Relaxed structures: Zr3TiN4

Films of Zr3TiN4 with (100) faces were cut to different thicknesses. Each has the bulk's composition, and bare surfaces. The in-plane lattice was held at the bulk's, and all atoms relaxed.

Zr3TiN4 (I4/mmm), relaxed in r2SCAN+SOC:
{"group": "I4/mmm", "cell": {"a": 4.521, "c": 9.006}, "sites": [["N", "4c", 0, 0.5, 0], ["N", "4e", 0, 0, 0.2454], ["Ti", "2a", 0, 0, 0], ["Zr", "2b", 0, 0, 0.5], ["Zr", "4d", 0, 0.5, 0.25]]}

The (100) surface of Zr3TiN4 (I4/mmm), 4.5 Å film, relaxed in r2SCAN:
16
Lattice="4.5209 0 0 0 9.0057 0 0 0 15.2441" pbc="T T F"
N 0 0 6.398
Zr 2.26 0 6.5
Zr 0 2.299 6.542
N 2.26 2.317 6.51
Zr 0 6.706 6.542
N 2.26 6.688 6.51
N 0 4.503 6.567
Ti 2.26 4.503 6.73
Ti 0 0 8.514
N 2.26 0 8.677
N 0 2.186 8.734
Zr 2.26 2.203 8.702
Zr 0 4.503 8.744
N 0 6.82 8.734
Zr 2.26 6.802 8.702
N 2.26 4.503 8.846

The (100) surface of Zr3TiN4 (I4/mmm), 4.5 Å film, relaxed in PBEsol:
16
Lattice="4.4882 0 0 0 8.939 0 0 0 15.2441" pbc="T T F"
N 0 0 6.407
Zr 2.244 0 6.514
N 2.244 2.304 6.497
N 2.244 6.635 6.497
Zr 0 2.277 6.559
N 0 4.469 6.563
Zr 0 6.662 6.559
Ti 2.244 4.469 6.734
Ti 0 0 8.51
N 2.244 0 8.681
N 0 2.165 8.747
Zr 2.244 2.192 8.685
Zr 0 4.469 8.73
Zr 2.244 6.746 8.685
N 0 6.774 8.747
N 2.244 4.469 8.837

The (100) surface of Zr3TiN4 (I4/mmm), 4.5 Å film, relaxed in r2SCAN+SOC:
16
Lattice="4.5208 0 0 0 9.0057 0 0 0 15.2441" pbc="T T F"
N 0 0 6.399
Zr 2.26 0 6.501
Zr 0 2.3 6.542
N 2.26 2.317 6.511
Zr 0 6.706 6.542
N 2.26 6.689 6.511
N 0 4.503 6.566
Ti 2.26 4.503 6.731
Ti 0 0 8.514
N 2.26 0 8.679
N 0 2.186 8.733
Zr 2.26 2.203 8.702
Zr 0 4.503 8.743
N 0 6.82 8.733
Zr 2.26 6.802 8.702
N 2.26 4.503 8.845

The (100) surface of Zr3TiN4 (I4/mmm), 6.7 Å film, relaxed in r2SCAN:
24
Lattice="4.5209 0 0 0 9.0057 0 0 0 17.4881" pbc="T T F"
N 0 0 6.437
N 2.26 2.287 6.414
N 0 4.503 6.423
N 2.26 6.718 6.414
Zr 2.26 0 6.601
Zr 0 2.3 6.588
Zr 0 6.705 6.588
Ti 2.26 4.503 6.718
Ti 0 0 8.744
N 2.26 0 8.744
N 0 2.212 8.744
Zr 2.26 2.243 8.744
Zr 0 4.503 8.744
N 2.26 4.503 8.744
N 0 6.794 8.744
Zr 2.26 6.763 8.744
Ti 2.26 4.503 10.77
Zr 2.26 0 10.887
Zr 0 2.3 10.901
Zr 0 6.705 10.901
N 0 0 11.051
N 2.26 2.287 11.074
N 0 4.503 11.065
N 2.26 6.718 11.074

The (100) surface of Zr3TiN4 (I4/mmm), 6.7 Å film, relaxed in PBEsol:
24
Lattice="4.4882 0 0 0 8.939 0 0 0 17.4881" pbc="T T F"
N 2.244 2.282 6.427
N 0 4.469 6.441
N 2.244 6.657 6.427
N 0 0 6.45
Zr 2.244 0 6.615
Zr 0 2.274 6.604
Zr 0 6.665 6.604
Ti 2.244 4.469 6.727
Ti 0 0 8.744
N 2.244 0 8.744
N 0 2.191 8.744
Zr 2.244 2.228 8.744
Zr 0 4.469 8.744
N 2.244 4.469 8.744
N 0 6.748 8.744
Zr 2.244 6.711 8.744
Ti 2.244 4.469 10.761
Zr 2.244 0 10.873
Zr 0 2.274 10.884
Zr 0 6.665 10.884
N 0 0 11.038
N 0 4.469 11.047
N 2.244 2.282 11.061
N 2.244 6.657 11.061

The (100) surface of Zr3TiN4 (I4/mmm), 6.7 Å film, relaxed in r2SCAN+SOC:
24
Lattice="4.5208 0 0 0 9.0057 0 0 0 17.4881" pbc="T T F"
N 0 0 6.438
N 2.26 2.287 6.414
N 0 4.503 6.423
N 2.26 6.718 6.414
Zr 2.26 0 6.602
Zr 0 2.301 6.588
Zr 0 6.704 6.588
Ti 2.26 4.503 6.718
Ti 0 0 8.744
N 2.26 0 8.744
N 0 2.211 8.744
Zr 2.26 2.242 8.744
Zr 0 4.503 8.744
N 2.26 4.503 8.744
N 0 6.795 8.744
Zr 2.26 6.764 8.744
Ti 2.26 4.503 10.77
Zr 2.26 0 10.886
Zr 0 2.301 10.9
Zr 0 6.704 10.9
N 0 0 11.051
N 2.26 2.287 11.074
N 0 4.503 11.065
N 2.26 6.718 11.074

The (100) surface of Zr3TiN4 (I4/mmm), 9.0 Å film, relaxed in r2SCAN:
32
Lattice="4.5209 0 0 0 9.0057 0 0 0 19.7322" pbc="T T F"
N 0 0 6.446
N 2.26 2.302 6.437
N 2.26 6.704 6.437
N 0 4.503 6.503
Zr 2.26 0 6.558
Zr 0 2.305 6.562
Zr 0 6.7 6.562
Ti 2.26 4.503 6.747
N 2.26 0 8.63
N 0 2.193 8.648
N 0 6.812 8.648
Zr 2.26 2.244 8.775
Zr 0 4.503 8.829
N 2.26 4.503 8.76
Zr 2.26 6.762 8.775
Ti 0 0 8.863
Zr 2.26 0 10.903
Ti 2.26 4.503 10.869
N 0 0 10.972
Zr 0 2.259 10.957
Zr 0 6.747 10.957
N 2.26 2.309 11.084
N 0 4.503 11.102
N 2.26 6.696 11.084
Ti 0 0 12.985
N 2.26 0 13.229
Zr 2.26 2.198 13.17
Zr 0 4.503 13.174
Zr 2.26 6.808 13.17
N 0 2.201 13.295
N 2.26 4.503 13.287
N 0 6.805 13.295

The (100) surface of Zr3TiN4 (I4/mmm), 9.0 Å film, relaxed in PBEsol:
32
Lattice="4.4882 0 0 0 8.939 0 0 0 19.7322" pbc="T T F"
N 0 0 6.482
N 2.244 2.292 6.452
N 0 4.469 6.514
N 2.244 6.647 6.452
Zr 2.244 0 6.585
Zr 0 2.28 6.587
Zr 0 6.659 6.587
Ti 2.244 4.469 6.746
N 2.244 0 8.678
N 0 2.185 8.695
N 0 6.754 8.695
Ti 0 0 8.786
Zr 2.244 2.234 8.77
Zr 0 4.469 8.809
N 2.244 4.469 8.784
Zr 2.244 6.705 8.77
N 0 0 10.948
Zr 2.244 0 10.923
Ti 2.244 4.469 10.946
Zr 0 2.236 10.962
N 2.244 2.285 11.037
Zr 0 6.703 10.962
N 2.244 6.654 11.037
N 0 4.469 11.054
Ti 0 0 12.986
Zr 2.244 2.189 13.145
Zr 0 4.469 13.147
Zr 2.244 6.75 13.145
N 2.244 0 13.218
N 2.244 4.469 13.25
N 0 2.178 13.28
N 0 6.761 13.28

The (100) surface of Zr3TiN4 (I4/mmm), 9.0 Å film, relaxed in r2SCAN+SOC:
32
Lattice="4.5208 0 0 0 9.0057 0 0 0 19.7322" pbc="T T F"
N 0 0 6.445
N 2.26 2.302 6.438
N 2.26 6.704 6.438
N 0 4.503 6.503
Zr 2.26 0 6.558
Zr 0 2.305 6.562
Zr 0 6.701 6.562
Ti 2.26 4.503 6.747
N 2.26 0 8.631
N 0 2.193 8.649
N 0 6.812 8.649
Zr 2.26 2.245 8.775
Zr 0 4.503 8.828
N 2.26 4.503 8.759
Zr 2.26 6.761 8.775
Ti 0 0 8.863
Zr 2.26 0 10.904
Ti 2.26 4.503 10.87
N 0 0 10.973
Zr 0 2.258 10.957
Zr 0 6.748 10.957
N 2.26 2.31 11.084
N 0 4.503 11.102
N 2.26 6.696 11.084
Ti 0 0 12.985
N 2.26 0 13.229
Zr 2.26 2.198 13.17
Zr 0 4.503 13.174
Zr 2.26 6.808 13.17
N 0 2.201 13.294
N 2.26 4.503 13.287
N 0 6.804 13.294

The (100) surface of Zr3TiN4 (I4/mmm), 11.2 Å film, relaxed in r2SCAN:
40
Lattice="4.5209 0 0 0 9.0057 0 0 0 21.9762" pbc="T T F"
N 0 0 6.422
N 2.26 2.298 6.414
N 0 4.503 6.436
N 2.26 6.708 6.414
Zr 2.26 0 6.563
Zr 0 2.302 6.553
Zr 0 6.704 6.553
Ti 2.26 4.503 6.702
Ti 0 0 8.692
N 2.26 0 8.715
N 0 2.21 8.717
Zr 2.26 2.252 8.729
Zr 0 4.503 8.743
N 0 6.796 8.717
Zr 2.26 6.754 8.729
N 2.26 4.503 8.799
N 0 0 10.988
Zr 2.26 0 10.988
Zr 0 2.237 10.988
N 2.26 2.284 10.988
N 0 4.503 10.988
Ti 2.26 4.503 10.988
N 2.26 6.722 10.988
Zr 0 6.769 10.988
Zr 2.26 2.252 13.248
Zr 0 4.503 13.233
N 2.26 4.503 13.177
Zr 2.26 6.754 13.248
Ti 0 0 13.284
N 2.26 0 13.261
N 0 2.21 13.259
N 0 6.796 13.259
Ti 2.26 4.503 15.275
Zr 2.26 0 15.414
Zr 0 2.302 15.423
Zr 0 6.704 15.423
N 0 4.503 15.54
N 0 0 15.554
N 2.26 2.298 15.562
N 2.26 6.708 15.562

The (100) surface of Zr3TiN4 (I4/mmm), 11.2 Å film, relaxed in PBEsol:
40
Lattice="4.4882 0 0 0 8.939 0 0 0 21.9762" pbc="T T F"
N 2.244 2.29 6.443
N 2.244 6.649 6.443
N 0 0 6.456
N 0 4.469 6.471
Zr 2.244 0 6.596
Zr 0 2.276 6.586
Zr 0 6.663 6.586
Ti 2.244 4.469 6.728
Ti 0 0 8.721
N 2.244 0 8.732
N 0 2.189 8.731
Zr 2.244 2.234 8.749
Zr 2.244 6.705 8.749
N 0 6.75 8.731
Zr 0 4.469 8.764
N 2.244 4.469 8.805
N 0 0 10.988
Zr 2.244 0 10.988
Zr 0 2.223 10.988
N 2.244 2.274 10.988
N 0 4.469 10.988
Ti 2.244 4.469 10.988
Zr 0 6.716 10.988
N 2.244 6.665 10.988
N 2.244 0 13.244
N 0 2.189 13.245
Zr 2.244 2.234 13.228
Zr 0 4.469 13.212
N 2.244 4.469 13.172
Zr 2.244 6.705 13.228
N 0 6.75 13.245
Ti 0 0 13.255
Ti 2.244 4.469 15.248
Zr 2.244 0 15.38
Zr 0 2.276 15.39
Zr 0 6.663 15.39
N 0 0 15.52
N 2.244 2.29 15.534
N 0 4.469 15.505
N 2.244 6.649 15.534

The (100) surface of Zr3TiN4 (I4/mmm), 11.2 Å film, relaxed in r2SCAN+SOC:
40
Lattice="4.5208 0 0 0 9.0057 0 0 0 21.9762" pbc="T T F"
N 0 0 6.423
N 2.26 2.298 6.414
N 0 4.503 6.436
N 2.26 6.708 6.414
Zr 2.26 0 6.563
Zr 0 2.302 6.553
Zr 0 6.704 6.553
Ti 2.26 4.503 6.702
Ti 0 0 8.693
N 2.26 0 8.715
N 0 2.209 8.716
Zr 2.26 2.251 8.729
Zr 0 4.503 8.744
N 0 6.796 8.716
Zr 2.26 6.755 8.729
N 2.26 4.503 8.799
N 0 0 10.988
Zr 2.26 0 10.988
Zr 0 2.238 10.988
N 2.26 2.284 10.988
N 0 4.503 10.988
Ti 2.26 4.503 10.988
N 2.26 6.721 10.988
Zr 0 6.768 10.988
Zr 2.26 2.251 13.247
Zr 0 4.503 13.233
N 2.26 4.503 13.178
Zr 2.26 6.755 13.247
Ti 0 0 13.284
N 2.26 0 13.262
N 0 2.209 13.26
N 0 6.796 13.26
Ti 2.26 4.503 15.274
Zr 2.26 0 15.413
Zr 0 2.302 15.423
Zr 0 6.704 15.423
N 0 4.503 15.54
N 0 0 15.554
N 2.26 2.298 15.562
N 2.26 6.708 15.562
